Computed properties of Pb4Sb2S5Te2 (R-3m)

The starting structure is that of Pb4Bi2S5Te2 (R-3m), with Bi replaced by Sb.

VASP relaxed the cell in r2SCAN+rVV10, with PBE PAW potentials (S, Sb, Te, Pb_d), a 450 eV cutoff, Gaussian smearing of 0.02 eV. That geometry also served for the hybrid HSE06 (VASP). A copy was also relaxed with rev-vdW-DF2 (VASP).

Computing times, on virtual CPUs of a shared Intel Xeon server
Method | k-points | One run
r2SCAN+rVV10 (VASP) | 7×7×7 | 4.8 min on 16 CPUs
rev-vdW-DF2 (VASP) | 7×7×7 | 3.3 min on 8 CPUs
r2SCAN (VASP) | 7×7×7 | 21 min on 2 CPUs
HSE06 (VASP) | 4×4×4 | 13 min on 16 CPUs
One run is the wall time to compute the 13-atom cell from scratch, at fixed geometry with those k-points, plus any analysis of its bands, orbitals and charges, which differs between methods.

Spin-orbit coupling is left out of the properties listed below, though the crystal holds Pb and Te. The formation energy's elemental references include the S8 molecule.

The crystal is trigonal (R-3m). Its primitive cell in extended XYZ format, in Å:
13
Lattice="-3.625 -2.0929 0 3.625 -2.0929 0 1.2083 2.0929 23.7484" pbc="T T T"
S 0 0 16.865
S 1.208 -2.093 6.884
S 2.417 0 20.301
S -1.208 -2.093 3.448
S 0 0 0
Sb 2.417 0 15.193
Sb -1.208 -2.093 8.556
Te 1.208 -2.093 13.462
Te 0 0 10.287
Pb 1.208 -2.093 18.569
Pb 0 0 5.18
Pb 0 0 22.023
Pb 1.208 -2.093 1.726

Property | Method and value
Band gap (eV) | r2SCAN+rVV10 gives 0.43, HSE06 gives 0.64, rev-vdW-DF2 gives 0.21
Formation energy (eV/atom) | r2SCAN+rVV10 gives −0.523, rev-vdW-DF2 gives −0.493
Volume per atom (Å³) | r2SCAN+rVV10 gives 27.72, rev-vdW-DF2 gives 27.77
Harmonic-mean electron mass (m_e) | r2SCAN+rVV10 gives 0.129
Harmonic-mean hole mass (m_e) | r2SCAN+rVV10 gives 0.14

In r2SCAN+rVV10 the gap is direct; the valence edge is mainly S p and Te p; the conduction edge is mainly Pb p and Sb p.